Crystal record: Ba4Ge2N4Br2ICl (P1)

Ba4Ge2N4Br2ICl was modelled from Ba2CN2BrI (Cm) by replacing 50% of the I by Cl in an ordered pattern, then replacing C by Ge.

How was it computed?
HSE06: hybrid DFT (VASP), gave the structure
r2SCAN: meta-GGA DFT (VASP), relaxed for itself
MACE-MPA-0: machine-learned potential, relaxed for itself

Computing times, on virtual CPUs of a shared Intel Xeon server
Method | k-points | One run
HSE06 (VASP) | 3×2×2 | 16 min on 16 CPUs
r2SCAN (VASP) | 5×4×3 | 4.6 min on 12 CPUs
SCAN (VASP) | 5×4×3 | 13 min on 6 CPUs
TASK (VASP) | 5×4×3 | 8 min on 6 CPUs
B3LYP (VASP) | 3×2×2 | 5.2 min on 16 CPUs
HSE06+BSE (VASP) | 5×3×3 | 86 min on 16 CPUs
MACE-MPA-0 | n/a | under 1 s on 1 CPU
One run is the wall time to compute the 14-atom cell from scratch, at fixed geometry with those k-points, plus any analysis of its bands, orbitals and charges, which differs between methods. Semilocal runs correct the energies, forces and stresses of HSE06 (VASP) for a coarse k-mesh, and a single run's time leaves them out. The time of a method with +BSE in its name includes its semilocal bands and screening, but not the run whose gap it borrows.

Spin-orbit coupling is left out of the properties listed below, though the crystal holds I. The formation energy's elemental references include the Br2 molecule and the I2 molecule. The HSE06 k-mesh is coarse, which can put its gap about 0.05 eV off.

What does the calculation predict?
Band gap (eV): HSE06 gives 3.93, r2SCAN gives 3.13
Formation energy (eV/atom): HSE06 gives −1.169, r2SCAN gives −1.311, MACE-MPA-0 gives −1.114
Volume per atom (Å³): HSE06 gives 29.10, r2SCAN gives 29.14, MACE-MPA-0 gives 29.31
Bulk modulus (GPa): MACE-MPA-0 gives 35

In HSE06 the gap is indirect. Excitons were added by the Bethe-Salpeter equation (HSE06+BSE, in VASP), on r2SCAN bands moved rigidly to the gap of HSE06. In tests, such excitons' binding energies lay 10 to 90% above those of published calculations. The ions are held still. In a polar crystal their screening weakens the real binding, at times severalfold if it is well under 1 eV. The equation's k-mesh and limited bands can put its refractive index 5% off, or 10% near the absorption edge. HSE06's gap is often 1 to 3 eV too narrow in a wide-gap crystal, and about 1 eV in a thin film, which puts the excitons too low by as much, and an index up to 15% too high. In HSE06+BSE, the lowest direct exciton's binding energy is 1.34 eV and the mean refractive index at 589 nm is 2.07. The binding energy counts from the smallest direct gap, and that exciton is dark or weak.

What is known of its stability?
At 0 K, MACE-MPA-0 finds no imaginary vibration in a supercell of 56 atoms.

Where are the atoms?
The crystal is triclinic (P1). Its primitive cell in POSCAR format:
Ba4Ge2N4Br2ICl
1.0
5.7567 2.2966 -0.226
-5.7483 6.8553 0.2318
-1.2361 -4.574 7.7819
Ge N Br Cl I Ba
2 4 2 1 1 4
Direct
0.572 0.9283 0.1926
0.0998 0.4459 0.2058
0.7505 0.8388 0.1372
0.2561 0.3426 0.1387
0.4091 0.0291 0.2545
0.9245 0.5369 0.2627
0.6774 0.7939 0.5346
0.1911 0.2962 0.5328
0.4707 0.0816 0.8596
0.9981 0.5806 0.8588
0.9875 0.9899 0.9743
0.5072 0.4748 0.9751
0.1706 0.8962 0.4284
0.6682 0.3821 0.4117